Relaxed structures: ScIr2

One point defect at a time was put into ScIr2: Sc vacancy; Ir-on-Sc antisite; Ir vacancy. The perfect cell has 24 atoms. Its lattice was held, and the atoms relaxed.

A neutral Sc vacancy in ScIr2 (Fd-3m), 24-atom cell, relaxed in r2SCAN (VASP):
{"group": "P-43m", "cell": {"a": 7.373}, "sites": [["Ir", "4e", 0.3761, 0.3761, 0.3761], ["Ir", "12i", 0.1284, 0.1284, 0.3796], ["Sc", "3c", 0, 0.5, 0.5], ["Sc", "4e", 0.2244, 0.2244, 0.7756]]}

A neutral Ir-on-Sc antisite in ScIr2 (Fd-3m), 24-atom cell, relaxed in r2SCAN (VASP):
{"group": "P-43m", "cell": {"a": 7.373}, "sites": [["Ir", "1a", 0, 0, 0], ["Ir", "4e", 0.3762, 0.3762, 0.3762], ["Ir", "12i", 0.1246, 0.1246, 0.3731], ["Sc", "3c", 0, 0.5, 0.5], ["Sc", "4e", 0.2338, 0.2338, 0.7662]]}

A neutral Ir vacancy in ScIr2 (Fd-3m), 24-atom cell, relaxed in r2SCAN (VASP):
{"group": "R-3m", "cell": {"a": 10.426, "c": 12.77}, "sites": [["Ir", "9e", 0, 0.5, 0], ["Ir", "18g", 0, 0.2496, 0.5], ["Ir", "18h", 0.0816, 0.1633, 0.1657], ["Sc", "6c", 0, 0, 0.3779], ["Sc", "18h", 0.0001, 0.5001, 0.376]]}
